Relaxed structures: AuGa3

Shear strain was applied to AuGa3 between [010] and [100]. The strain is the decrease of the right angle between them, in hundredths of a radian. Indices refer to the conventional cell of the ordered crystal (Amm2). Only the atoms relaxed in the strained cells.

AuGa3 (Amm2), +1.5% shear strain between [010] and [100], relaxed in PBEsol (GPAW):
{"group": "C2", "cell": {"a": 2.882, "b": 8.267, "c": 5.969, "beta": 90.86}, "sites": [["Au", "2a", 0, 0.8637, 0], ["Ga", "2b", 0, 0.8651, 0.5], ["Ga", "4c", 0.0015, 0.1356, 0.2441]]}

AuGa3 (Amm2), +3% shear strain between [010] and [100], relaxed in PBEsol (GPAW):
{"group": "C2", "cell": {"a": 2.882, "b": 8.267, "c": 5.97, "beta": 91.72}, "sites": [["Au", "2a", 0, 0.8637, 0], ["Ga", "2b", 0, 0.8652, 0.5], ["Ga", "4c", 0.0034, 0.1356, 0.244]]}

AuGa3 (Amm2), +4.5% shear strain between [010] and [100], relaxed in PBEsol (GPAW):
{"group": "C2", "cell": {"a": 2.882, "b": 8.267, "c": 5.971, "beta": 92.58}, "sites": [["Au", "2a", 0, 0.8637, 0], ["Ga", "2b", 0, 0.8652, 0.5], ["Ga", "4c", 0.0055, 0.1355, 0.244]]}
